Relaxed structures: LiInPI

Hydrostatic pressure was applied to LiInPI. The atoms and the lattice relaxed at each pressure.

LiInPI (R3m), at 0.5 GPa, relaxed in PBEsol (GPAW):
{"group": "R3m", "cell": {"a": 4.04, "c": 20.329}, "sites": [["I", "3a", 0, 0, 0.24], ["In", "3a", 0, 0, 0.0271], ["Li", "3a", 0, 0, 0.4912], ["P", "3a", 0, 0, 0.7417]]}

LiInPI (R3m), at 1 GPa, relaxed in PBEsol (GPAW):
{"group": "R3m", "cell": {"a": 4.024, "c": 20.174}, "sites": [["I", "3a", 0, 0, 0.2403], ["In", "3a", 0, 0, 0.0268], ["Li", "3a", 0, 0, 0.4903], ["P", "3a", 0, 0, 0.7426]]}

LiInPI (R3m), at 2 GPa, relaxed in PBEsol (GPAW):
{"group": "R3m", "cell": {"a": 3.995, "c": 19.913}, "sites": [["I", "3a", 0, 0, 0.2406], ["In", "3a", 0, 0, 0.0264], ["Li", "3a", 0, 0, 0.489], ["P", "3a", 0, 0, 0.744]]}
